Relaxed structures: LiIr

In LiIr, every Li atom was replaced by Cu or Ru. Each began in the structure of LiIr, and the atoms and the lattice relaxed within its symmetry.

LiIr (P-6m2), relaxed in PBEsol (VASP):
{"group": "P-6m2", "cell": {"a": 2.638, "c": 4.363}, "sites": [["Ir", "1c", "1/3", "2/3", 0], ["Li", "1f", "2/3", "1/3", 0.5]]}

LiIr (P-6m2), relaxed in PBE (Quantum ESPRESSO):
{"group": "P-6m2", "cell": {"a": 2.665, "c": 4.384}, "sites": [["Ir", "1c", "1/3", "2/3", 0], ["Li", "1f", "2/3", "1/3", 0.5]]}

LiIr (P-6m2), relaxed in SCAN (GPAW):
{"group": "P-6m2", "cell": {"a": 2.614, "c": 4.362}, "sites": [["Ir", "1c", "1/3", "2/3", 0], ["Li", "1f", "2/3", "1/3", 0.5]]}

CuIr (P-6m2), relaxed in SCAN (GPAW):
{"group": "P-6m2", "cell": {"a": 2.636, "c": 4.283}, "sites": [["Cu", "1f", "2/3", "1/3", 0.5], ["Ir", "1c", "1/3", "2/3", 0]]}

RuIr (P-6m2), relaxed in SCAN (GPAW):
{"group": "P-6m2", "cell": {"a": 2.699, "c": 4.299}, "sites": [["Ir", "1c", "1/3", "2/3", 0], ["Ru", "1f", "2/3", "1/3", 0.5]]}

RuIr (P-6m2), held on the lattice of LiIr, relaxed in PBEsol (VASP):
{"group": "P-6m2", "cell": {"a": 2.638, "c": 4.363}, "sites": [["Ir", "1c", "1/3", "2/3", 0], ["Ru", "1f", "2/3", "1/3", 0.5]]}

RuIr (P-6m2), held on the lattice of LiIr, relaxed in PBE (Quantum ESPRESSO):
{"group": "P-6m2", "cell": {"a": 2.665, "c": 4.384}, "sites": [["Ir", "1c", "1/3", "2/3", 0], ["Ru", "1f", "2/3", "1/3", 0.5]]}

RuIr (P-6m2), held on the lattice of LiIr, relaxed in SCAN (GPAW):
{"group": "P-6m2", "cell": {"a": 2.614, "c": 4.362}, "sites": [["Ir", "1c", "1/3", "2/3", 0], ["Ru", "1f", "2/3", "1/3", 0.5]]}
